Relaxed structures: Fe3Co5

Biaxial strain was applied to Fe3Co5 in the (001) plane. Positive strain is tensile. Indices refer to the conventional cell of the ordered crystal (Amm2). On the hexagonal axes of the simpler crystal in which Fe and Co aren't told apart, (001) is of the type {10-10}. The atoms and the rest of the lattice relaxed, so that the only stress is the imposed one.

Fe3Co5 (Amm2), -1.2% biaxial strain in the (001) plane, spin-polarized, relaxed in PBEsol (VASP):
{"group": "Amm2", "cell": {"a": 4.046, "b": 4.849, "c": 8.644}, "sites": [["Co", "2a", 0, 0, 0.6701], ["Co", "2b", 0.5, 0, 0.3301], ["Co", "2b", 0.5, 0, 0.8289], ["Co", "4d", 0, 0.2473, 0.9201], ["Fe", "2a", 0, 0, 0.1761], ["Fe", "4e", 0.5, 0.2493, 0.5773]]}

Fe3Co5 (Amm2), -2.4% biaxial strain in the (001) plane, spin-polarized, relaxed in PBEsol (VASP):
{"group": "Amm2", "cell": {"a": 3.997, "b": 4.79, "c": 8.749}, "sites": [["Co", "2a", 0, 0, 0.6717], ["Co", "2b", 0.5, 0, 0.3292], ["Co", "2b", 0.5, 0, 0.8264], ["Co", "4d", 0, 0.2476, 0.9219], ["Fe", "2a", 0, 0, 0.1784], ["Fe", "4e", 0.5, 0.2489, 0.0752]]}
